Relaxed structures: TaNbIn

One point defect at a time was put into TaNbIn: In vacancy; Ta vacancy; Nb-on-Ta antisite. The perfect cell has 27 atoms. Its lattice was held, and the atoms relaxed.

A neutral In vacancy in TaNbIn (I4mm), 27-atom cell, relaxed in r2SCAN:
{"group": "I4mm", "cell": {"a": 10.485, "c": 9.449}, "sites": [["In", "8c", 0.1783, 0.1783, 0.1806], ["In", "8d", 0, 0.3288, 0.6808], ["Nb", "2a", 0, 0, 0.3333], ["Nb", "8c", 0.1571, 0.1571, 0.8632], ["Nb", "8d", 0, 0.3334, 0.358], ["Ta", "2a", 0, 0, 0.0258], ["Ta", "8c", 0.1565, 0.1565, 0.4986], ["Ta", "8d", 0, 0.334, 0.0034]]}

A neutral In vacancy in TaNbIn (I4mm), 27-atom cell, relaxed in PBEsol:
{"group": "I4mm", "cell": {"a": 10.417, "c": 9.354}, "sites": [["In", "8c", 0.1786, 0.1786, 0.1807], ["In", "8d", 0, 0.3294, 0.6811], ["Nb", "2a", 0, 0, 0.3311], ["Nb", "8c", 0.1572, 0.1572, 0.8629], ["Nb", "8d", 0, 0.3334, 0.3577], ["Ta", "2a", 0, 0, 0.0269], ["Ta", "8c", 0.1561, 0.1561, 0.4989], ["Ta", "8d", 0, 0.334, 0.0036]]}

A neutral Ta vacancy in TaNbIn (I4mm), 27-atom cell, relaxed in r2SCAN:
{"group": "I4mm", "cell": {"a": 10.485, "c": 9.449}, "sites": [["In", "2a", 0, 0, 0.6703], ["In", "8c", 0.1699, 0.1699, 0.1808], ["In", "8d", 0, 0.3285, 0.6823], ["Nb", "2a", 0, 0, 0.3548], ["Nb", "8c", 0.159, 0.159, 0.8655], ["Nb", "8d", 0, 0.3334, 0.3576], ["Ta", "8c", 0.1685, 0.1685, 0.496], ["Ta", "8d", 0, 0.3339, 0.0057]]}

A neutral Ta vacancy in TaNbIn (I4mm), 27-atom cell, relaxed in PBEsol:
{"group": "I4mm", "cell": {"a": 10.417, "c": 9.354}, "sites": [["In", "2a", 0, 0, 0.6711], ["In", "8c", 0.1694, 0.1694, 0.1807], ["In", "8d", 0, 0.3285, 0.6826], ["Nb", "2a", 0, 0, 0.3548], ["Nb", "8c", 0.159, 0.159, 0.8652], ["Nb", "8d", 0, 0.3334, 0.3572], ["Ta", "8c", 0.1685, 0.1685, 0.4966], ["Ta", "8d", 0, 0.3346, 0.0055]]}

A neutral Nb-on-Ta antisite in TaNbIn (I4mm), 27-atom cell, relaxed in r2SCAN:
{"group": "I4mm", "cell": {"a": 10.485, "c": 9.449}, "sites": [["In", "2a", 0, 0, 0.6809], ["In", "8c", 0.1667, 0.1667, 0.1806], ["In", "8d", 0, 0.3331, 0.6808], ["Nb", "2a", 0, 0, 0.0007], ["Nb", "2a", 0, 0, 0.3612], ["Nb", "8c", 0.1665, 0.1665, 0.8608], ["Nb", "8d", 0, 0.3331, 0.3603], ["Ta", "8c", 0.1667, 0.1667, 0.5007], ["Ta", "8d", 0, 0.3339, 0.0006]]}

A neutral Nb-on-Ta antisite in TaNbIn (I4mm), 27-atom cell, relaxed in PBEsol:
{"group": "I4mm", "cell": {"a": 10.417, "c": 9.354}, "sites": [["In", "2a", 0, 0, 0.681], ["In", "8c", 0.1666, 0.1666, 0.1807], ["In", "8d", 0, 0.333, 0.681], ["Nb", "2a", 0, 0, 0.0009], ["Nb", "2a", 0, 0, 0.3606], ["Nb", "8c", 0.1665, 0.1665, 0.8603], ["Nb", "8d", 0, 0.3332, 0.3597], ["Ta", "8c", 0.1667, 0.1667, 0.501], ["Ta", "8d", 0, 0.3339, 0.0011]]}
